Relaxed structures: Sc2IrNi2Pt

The Pt and Ni atoms of Sc2IrNi2Pt were arranged in different patterns on the sites that they share. All patterns used one cell of 12 atoms with 6 of these sites, and the atoms and the lattice relaxed.

Sc2IrNi2Pt (P-1), relaxed in r2SCAN:
{"group": "P-1", "cell": {"a": 4.833, "b": 5.021, "c": 5.046, "alpha": 63.87, "beta": 61.42, "gamma": 61.25}, "sites": [["Ir", "1a", 0, 0, 0], ["Ni", "1b", 0, 0, 0.5], ["Ni", "1f", 0.5, 0, 0.5], ["Pt", "1g", 0, 0.5, 0.5], ["Sc", "2i", 0.3806, 0.3658, 0.873]]}

Sc2IrNi2Pt (P-1), relaxed in PBEsol:
{"group": "P-1", "cell": {"a": 4.821, "b": 4.996, "c": 5.018, "alpha": 63.6, "beta": 61.32, "gamma": 61.18}, "sites": [["Ir", "1a", 0, 0, 0], ["Ni", "1b", 0, 0, 0.5], ["Ni", "1f", 0.5, 0, 0.5], ["Pt", "1g", 0, 0.5, 0.5], ["Sc", "2i", 0.3799, 0.3667, 0.8736]]}

Sc2IrNi2Pt (C2/c), relaxed in PBEsol:
{"group": "C2/c", "cell": {"a": 9.051, "b": 4.993, "c": 8.415, "beta": 109.94}, "sites": [["Ir", "4d", 0.25, 0.25, 0.5], ["Ni", "4a", 0, 0, 0], ["Ni", "4e", 0, 0.2265, 0.25], ["Pt", "4b", 0, 0.5, 0], ["Sc", "8f", 0.1859, 0.2478, 0.8105]]}

Sc2IrNi2Pt (P1), relaxed in r2SCAN:
12
Lattice="4.9273 0.072 0.0744 -2.548 -1.446 -4.3008 0.1265 8.6351 -0.0574" pbc="T T T"
Ir -0.034 2.876 -4.23
Sc 0.007 5.796 -3.808
Sc 2.415 1.502 -3.669
Pt -1.232 -0.683 -2.159
Ni 1.219 -0.592 -2.152
Pt 2.422 5.738 -2.203
Ni 0.037 1.498 -2.12
Ni 1.224 3.551 -2.095
Ni 3.712 3.589 -2.052
Sc 0.068 5.697 -0.596
Sc 2.501 1.528 -0.522
Ir 0.041 0.079 -0.047

Sc2IrNi2Pt (P1), relaxed in PBEsol:
12
Lattice="4.9109 0.0666 0.0697 -2.5344 -1.44 -4.2655 0.117 8.5963 -0.0507" pbc="T T T"
Ir -0.032 2.859 -4.197
Sc 0.008 5.765 -3.771
Sc 2.41 1.491 -3.65
Pt 2.419 5.712 -2.174
Pt -1.229 -0.679 -2.146
Ni 1.214 -0.599 -2.131
Ni 0.034 1.488 -2.105
Ni 1.221 3.537 -2.081
Ni 3.7 3.572 -2.039
Sc 0.063 5.68 -0.582
Sc 2.488 1.513 -0.517
Ir 0.033 0.071 -0.045
